Crystal record: TlCoTiF7 (Cmcm)

The starting structure is that of TlCdZrF7 (Cmcm), with Cd replaced by Co, and Zr replaced by Ti.

VASP relaxed the atoms and the lattice in PBE+U, with PBE PAW potentials (F, Ti_pv, Co, Tl_d), a 520 eV cutoff, Gaussian smearing of 0.05 eV, U = 3.32 eV on Co d and 4×4×3 k-points along the computed cell's own vectors. r2SCAN was run once at that geometry, with no U, from the same starting spins. The spins are collinear and spin–orbit coupling is left out, so no moment has an orbital part. An atom's moment is the part within a sphere round it, so the atoms' moments needn't add up to the cell's. In a test, such moments on V to Ni lay typically 0.2 to 0.4 μB from measured ordered moments. In a test, a search of spin orders like the one below ended with antiparallel spins for three in four known antiferromagnets, and with parallel ones for seven in eight ferromagnets.

Computing times, on virtual CPUs of a shared server
Method | k-points | Work | Runs | Total CPU time
PBE+U (VASP) | 4×4×3 | 1 cell of 20 atoms, relaxed | 4 | 1.8 h
r2SCAN (VASP) | 4×4×3 | 1 cell of 20 atoms, fixed geometry | 1 | 64 min
A total includes any relaxation, mostly from another method's geometry, and further runs for band edges, spin states, other properties or references, whose cells and meshes can differ.

The PBE+U formation energy is against the pure elements, each relaxed by the same method but with no U on Co. It includes the fitted corrections of Wang et al. (2021) that the Materials Project uses: −0.462 eV for each F and −1.638 eV for each Co. In a test on known compounds, such values lay typically 0.05 eV per atom from measured enthalpies, and over 0.18 in one case of ten. It doesn't show whether the crystal is stable against other compounds.

The crystal is orthorhombic (Cmcm). Its 20-atom cell in POSCAR format:
TlCoTiF7
1.0
3.1892 -5.3983 0
3.1892 5.3983 0
0 0 8.1007
F Ti Co Tl
14 2 2 2
Direct
0.8055 0.1945 0.4833
0.8422 0.5556 0.75
0.4444 0.1578 0.75
0.1578 0.4444 0.25
0.8055 0.1945 0.0167
0.1945 0.8055 0.5167
0.8405 0.5286 0.25
0.4714 0.1595 0.25
0.5556 0.8422 0.25
0.5286 0.8405 0.75
0.1945 0.8055 0.9833
0.1595 0.4714 0.75
0.0084 0.9916 0.75
0.9916 0.0084 0.25
0.1885 0.8115 0.75
0.8115 0.1885 0.25
0.8086 0.1914 0.75
0.1914 0.8086 0.25
0.5 0.5 0.5
0.5 0.5 0

Spin moments in μB, in the same order of atoms:
PBE+U: 0.01 0.02 0.02 0.02 0.01 0.01 0.03 0.03 0.02 0.03 0.01 0.03 0.02 0.02 0.03 0.03 2.79 2.79 0.00 0.00
r2SCAN: 0.02 0.03 0.03 0.03 0.02 0.02 0.04 0.04 0.03 0.04 0.02 0.04 0.03 0.03 0.02 0.02 2.76 2.76 0.00 0.00

Net spin moment of the 20-atom cell: PBE+U gives 6.00 μB, r2SCAN gives 6.01 μB
Formation energy: PBE+U gives −2.964 eV/atom
Volume: PBE+U gives 13.95 Å³ per atom

In PBE+U the state given has parallel spins, and a gap at the computed k-points. Its spins started with sizes of 0.6 μB on Ti and 4 μB on Co. The crystal was first relaxed from a start with parallel spins, and one other pattern of signs was then tried at that geometry. The first state is the one given. The other had antiparallel spins that cancel, and lay within 1 meV per atom of Co of it, above or below. So small a difference leaves the true order open. The relaxation kept the symmetry of the atoms and their starting spins. Any distortions of under 0.02 Å were then averaged out.